Computed properties of SnPtTe2S2 (P-1)

SnPtTe2S2 was built from SnPtSe4 (P-1) by replacing Se by Te, then replacing 50% of the Te by S in an ordered pattern.

Method
Structure relaxed by rev-vdW-DF2 in the program VASP. Relaxed separately: r2SCAN+rVV10 (VASP) and LDA (GPAW).

Computing times, on virtual CPUs of a shared Intel Xeon server
Method | k-points | One run
rev-vdW-DF2 (VASP) | 6×5×5 | not given
LDA (GPAW) | 6×5×5 | 5.4 min on 8 CPUs
r2SCAN+rVV10 (VASP) | 6×5×5 | not given
OFR2 (VASP) | 6×5×5 | not given
One run is the wall time to compute the 12-atom cell from scratch, at fixed geometry with those k-points, plus any analysis of its bands, orbitals and charges, which differs between methods.

Spin-orbit coupling is left out of the properties listed below, though the crystal holds Pt and Te. The formation energy's elemental references include the S8 molecule. Optical values are for the mean permittivity over polarisations, from direct transitions, broadened by 0.1 eV or more, and lack excitons, local fields and phonons. They have a k-mesh of their own, which can leave them a few per cent off. The onset of absorption is not the band gap. In tests on known crystals, it was typically 23% too low in PBEsol and 8% too low in r2SCAN. They have a k-mesh of their own (8×8×8), which can leave them a few per cent off. In tests on known crystals, the index and extinction at 193 nm were typically 0.1 off, and at times 0.6. A method whose gap is too narrow can find absorption in a crystal that is really transparent at that wavelength.

Structure
data_SnPtTe2S2
_symmetry_space_group_name_H-M 'P-1'
_symmetry_Int_Tables_number 2
_cell_length_a 6.071
_cell_length_b 7.641
_cell_length_c 7.651
_cell_angle_alpha 60.65
_cell_angle_beta 77.11
_cell_angle_gamma 76.74
loop_
_atom_site_label
_atom_site_fract_x
_atom_site_fract_y
_atom_site_fract_z
S1 0.2254 0.6665 0.1234
Te1 0.6949 0.3464 0.3792
Te2 0.2841 0.1153 0.145
S2 0.1975 0.1133 0.6567
Sn1 0 0.5 0.5
Sn2 0 0.5 0
Pt1 0 0 0
Pt2 0 0 0.5

Stability
Its rev-vdW-DF2 energy of mixing from SnPtTe4 and SnPtS4 in the C2/m structure is +41 meV/atom.

Properties
Property | rev-vdW-DF2 | r2SCAN+rVV10 | LDA
Band gap (eV) | 0.00 | 0.32 | 0.00
Formation energy (eV/atom) | −0.341 | −0.388 | −0.373
Volume per atom (Å³) | 24.88 | 25.21 | 23.29
Onset of strong absorption (10 per μm), in eV | n/a | 1.23 | n/a
Reflectance at 589 nm (%) | 51.0 | 44.8 | n/a
Refractive index at 589 nm | 3.91 | 3.83 | n/a
Extinction coefficient at 193 nm | 2.02 | 2.11 | n/a
Harmonic-mean electron mass (m_e) | n/a | 0.522 | n/a
Harmonic-mean hole mass (m_e) | n/a | 0.32 | n/a

It has no band gap in rev-vdW-DF2.